Relaxed structures: TaTe4I

Sheets with different numbers of layers were taken from layered TaTe4I, stacked as in the bulk. Each sheet stands free in vacuum, and its atoms and in-plane lattice relaxed.

TaTe4I (P-1), relaxed in HSE06+D3 (VASP):
{"group": "P-1", "cell": {"a": 6.666, "b": 7.938, "c": 8.633, "alpha": 113.14, "beta": 102.41, "gamma": 100.8}, "sites": [["I", "2i", 0.2485, 0.4008, 0.071], ["Ta", "2i", 0.2497, 0.001, 0.4991], ["Te", "2i", 0.0303, 0.8762, 0.7015], ["Te", "2i", 0.1198, 0.3274, 0.6715], ["Te", "2i", 0.3834, 0.8545, 0.1944], ["Te", "2i", 0.4636, 0.7519, 0.5759]]}

TaTe4I (P-1), relaxed in rVV10 (our DFT code):
{"group": "P-1", "cell": {"a": 6.808, "b": 7.951, "c": 8.56, "alpha": 111.61, "beta": 102.81, "gamma": 100.91}, "sites": [["I", "2i", 0.2494, 0.3989, 0.0743], ["Ta", "2i", 0.2493, 0.0016, 0.4986], ["Te", "2i", 0.0361, 0.8795, 0.7154], ["Te", "2i", 0.1181, 0.3305, 0.6666], ["Te", "2i", 0.3825, 0.8567, 0.188], ["Te", "2i", 0.4626, 0.7458, 0.5791]]}

A sheet of TaTe4I (P-1), 1 layer, relaxed in HSE06+D3 (VASP):
12
Lattice="6.6681 -0.0018 0 -3.3317 8.4862 0 0 0 17.5757" pbc="T T F"
Te -0.93 5.582 6.547
Te 2.404 6.631 6.547
I 5.737 1.863 7.557
Te 2.403 4.078 7.718
Te -0.929 8.135 7.718
Ta 0.737 6.107 8.788
Ta 4.071 6.106 8.788
Te -0.931 4.079 9.858
Te 2.405 8.134 9.858
I 2.403 1.863 10.018
Te 2.404 5.581 11.029
Te -0.93 6.632 11.029

A sheet of TaTe4I (P-1), 1 layer, relaxed in rVV10 (our DFT code):
12
Lattice="6.7898 -0.0018 0 -3.3926 8.535 0 0 0 17.5757" pbc="T T F"
Te -0.947 5.578 6.504
Te 2.448 6.705 6.504
I 5.842 1.873 7.441
Te 2.447 4.077 7.689
Te -0.946 8.206 7.689
Ta 0.75 6.142 8.788
Ta 4.145 6.141 8.788
Te -0.948 4.078 9.886
Te 2.448 8.205 9.886
I 2.447 1.874 10.134
Te 2.448 5.577 11.072
Te -0.947 6.706 11.072

A sheet of TaTe4I (P-1), 1 layer, relaxed in r2SCAN+D3(BJ) (our DFT code):
12
Lattice="6.7251 -0.0018 0 -3.3603 8.5077 0 0 0 17.5757" pbc="T T F"
Te -0.938 5.586 6.536
Te 2.425 6.658 6.536
I 5.786 1.867 7.534
Te 2.424 4.086 7.711
Te -0.937 8.158 7.711
Ta 0.743 6.122 8.788
Ta 4.106 6.121 8.788
Te -0.939 4.087 9.864
Te 2.425 8.157 9.864
I 2.423 1.868 10.042
Te 2.424 5.585 11.04
Te -0.938 6.659 11.04

A sheet of TaTe4I (P-1), 2 layers, relaxed in HSE06+D3 (VASP):
24
Lattice="6.6655 -0.0008 0 -3.3293 8.5197 0 0 0 24.3866" pbc="T T F"
Te -0.933 5.634 6.515
Te 2.393 6.714 6.509
I 5.729 1.916 7.533
Te 2.393 4.154 7.671
Te -0.934 8.196 7.654
Ta 4.061 6.181 8.741
Ta 0.73 6.181 8.754
Te -0.94 4.151 9.829
Te 2.4 8.218 9.807
I 2.402 1.934 9.917
Te 2.404 5.669 10.991
Te -0.947 6.699 10.986
Te 3.891 0.786 13.401
Te 0.539 1.817 13.395
I 0.542 5.552 14.47
Te 3.884 3.335 14.557
Te -2.786 7.787 14.579
Ta 2.213 1.305 15.633
Ta 5.548 1.304 15.646
Te 0.55 3.332 16.715
Te 0.548 7.81 16.732
I 3.88 5.569 16.853
Te 0.551 0.771 17.878
Te 3.876 1.852 17.872

A sheet of TaTe4I (P-1), 2 layers, relaxed in rVV10 (our DFT code):
24
Lattice="6.7957 0.0057 0 -3.386 8.5695 0 0 0 24.3866" pbc="T T F"
Te -0.938 5.68 6.476
Te 2.45 6.855 6.469
I 5.85 1.985 7.422
Te 2.452 4.215 7.635
Te -0.94 8.317 7.626
Ta 4.15 6.272 8.741
Ta 0.757 6.268 8.761
Te 2.46 8.345 9.843
Te -0.945 4.194 9.862
I 2.462 2.013 10.007
Te 2.468 5.719 11.044
Te -0.961 6.814 11.035
Te 0.54 1.817 13.342
Te 3.969 0.722 13.351
I 0.546 5.522 14.38
Te 3.953 3.341 14.524
Te -2.838 7.759 14.543
Ta 2.251 1.267 15.626
Ta 5.654 1.269 15.646
Te 0.556 3.32 16.752
Te 0.562 7.788 16.761
I 3.953 5.556 16.965
Te 0.558 0.68 17.918
Te 3.946 1.856 17.911

A sheet of TaTe4I (P-1), 2 layers, relaxed in r2SCAN+D3(BJ) (our DFT code):
24
Lattice="6.7234 0.0023 0 -3.3542 8.5174 0 0 0 24.3866" pbc="T T F"
Te -0.935 5.629 6.525
Te 2.419 6.743 6.517
I 5.784 1.933 7.52
Te 2.42 4.163 7.68
Te -0.936 8.212 7.66
Ta 0.743 6.194 8.774
Ta 4.1 6.195 8.758
Te 2.427 8.24 9.834
Te -0.942 4.157 9.864
I 2.43 1.953 9.953
Te 2.432 5.672 11.024
Te -0.954 6.727 11.012
Te 3.926 0.76 13.374
Te 0.541 1.814 13.362
I 0.542 5.533 14.434
Te 3.914 3.329 14.523
Te -2.809 7.764 14.553
Ta 2.23 1.293 15.613
Ta 5.595 1.294 15.628
Te 0.552 3.324 16.707
Te 0.554 7.792 16.727
I 3.912 5.556 16.867
Te 0.554 0.743 17.87
Te 3.908 1.858 17.862
